Relaxed structures: Ir2RhGa4

One point defect at a time was put into Ir2RhGa4: Ga-on-Rh antisite; Rh-on-Ir antisite; H interstitial. The perfect cell has 28 atoms. Its lattice was held, and the atoms relaxed.

Ir2RhGa4 (I4/mmm), relaxed in r2SCAN:
{"group": "I4/mmm", "cell": {"a": 6.045, "c": 5.814}, "sites": [["Ga", "8f", 0.25, 0.25, 0.25], ["Ir", "4c", 0, 0.5, 0], ["Rh", "2a", 0, 0, 0]]}

Ir2RhGa4 (I4/mmm), relaxed in PBEsol:
{"group": "I4/mmm", "cell": {"a": 6.03, "c": 5.805}, "sites": [["Ga", "8f", 0.25, 0.25, 0.25], ["Ir", "4c", 0, 0.5, 0], ["Rh", "2a", 0, 0, 0]]}

A neutral Ga-on-Rh antisite in Ir2RhGa4 (I4/mmm), 28-atom cell, relaxed in r2SCAN:
{"group": "I4/mmm", "cell": {"a": 8.55, "c": 11.629}, "sites": [["Ga", "2a", 0, 0, 0], ["Ga", "16n", 0, 0.2478, 0.3728], ["Ga", "16n", 0, 0.2572, 0.123], ["Ir", "8f", 0.25, 0.25, 0.25], ["Ir", "8h", 0.2443, 0.2443, 0.5], ["Rh", "2b", 0, 0, 0.5], ["Rh", "4d", 0, 0.5, 0.25]]}

A neutral Ga-on-Rh antisite in Ir2RhGa4 (I4/mmm), 28-atom cell, relaxed in PBEsol:
{"group": "I4/mmm", "cell": {"a": 8.528, "c": 11.61}, "sites": [["Ga", "2a", 0, 0, 0], ["Ga", "16n", 0, 0.2476, 0.3727], ["Ga", "16n", 0, 0.2582, 0.1227], ["Ir", "8f", 0.25, 0.25, 0.25], ["Ir", "8h", 0.2442, 0.2442, 0.5], ["Rh", "2b", 0, 0, 0.5], ["Rh", "4d", 0, 0.5, 0.25]]}

A neutral Rh-on-Ir antisite in Ir2RhGa4 (I4/mmm), 28-atom cell, relaxed in r2SCAN:
{"group": "Fmmm", "cell": {"a": 11.629, "b": 12.091, "c": 12.091}, "sites": [["Ga", "32p", 0.1249, 0.1252, 0.3752], ["Ga", "32p", 0.1251, 0.124, 0.1254], ["Ir", "4b", 0, 0, 0.5], ["Ir", "8c", 0, 0.25, 0.25], ["Ir", "8f", 0.25, 0.25, 0.25], ["Ir", "8g", 0.2494, 0, 0], ["Rh", "4a", 0, 0, 0], ["Rh", "8e", 0.25, 0.25, 0], ["Rh", "8i", 0, 0, 0.2508]]}

A neutral Rh-on-Ir antisite in Ir2RhGa4 (I4/mmm), 28-atom cell, relaxed in PBEsol:
{"group": "Fmmm", "cell": {"a": 11.61, "b": 12.06, "c": 12.06}, "sites": [["Ga", "32p", 0.125, 0.124, 0.1252], ["Ga", "32p", 0.125, 0.1252, 0.3752], ["Ir", "4b", 0, 0, 0.5], ["Ir", "8c", 0, 0.25, 0.25], ["Ir", "8f", 0.25, 0.25, 0.25], ["Ir", "8g", 0.2495, 0, 0], ["Rh", "4a", 0, 0, 0], ["Rh", "8e", 0.25, 0.25, 0], ["Rh", "8i", 0, 0, 0.2508]]}

A neutral H interstitial in Ir2RhGa4 (I4/mmm), 28-atom cell, relaxed in r2SCAN:
{"group": "I4mm", "cell": {"a": 8.55, "c": 11.629}, "sites": [["Ga", "8d", 0, 0.244, 0.1221], ["Ga", "8d", 0, 0.2485, 0.6242], ["Ga", "8d", 0, 0.2494, 0.3719], ["Ga", "8d", 0, 0.2606, 0.8751], ["H", "2a", 0, 0, 0.8448], ["Ir", "8c", 0.2477, 0.2477, 0.2471], ["Ir", "8c", 0.249, 0.249, 0.4977], ["Rh", "2a", 0, 0, 0.4991], ["Rh", "2a", 0, 0, 0.9851], ["Rh", "4b", 0, 0.5, 0.2447]]}

A neutral H interstitial in Ir2RhGa4 (I4/mmm), 28-atom cell, relaxed in PBEsol:
{"group": "I4mm", "cell": {"a": 8.528, "c": 11.61}, "sites": [["Ga", "8d", 0, 0.2449, 0.1219], ["Ga", "8d", 0, 0.2485, 0.6243], ["Ga", "8d", 0, 0.2492, 0.372], ["Ga", "8d", 0, 0.2607, 0.8752], ["H", "2a", 0, 0, 0.8431], ["Ir", "8c", 0.2478, 0.2478, 0.2472], ["Ir", "8c", 0.249, 0.249, 0.4978], ["Rh", "2a", 0, 0, 0.4992], ["Rh", "2a", 0, 0, 0.985], ["Rh", "4b", 0, 0.5, 0.2449]]}
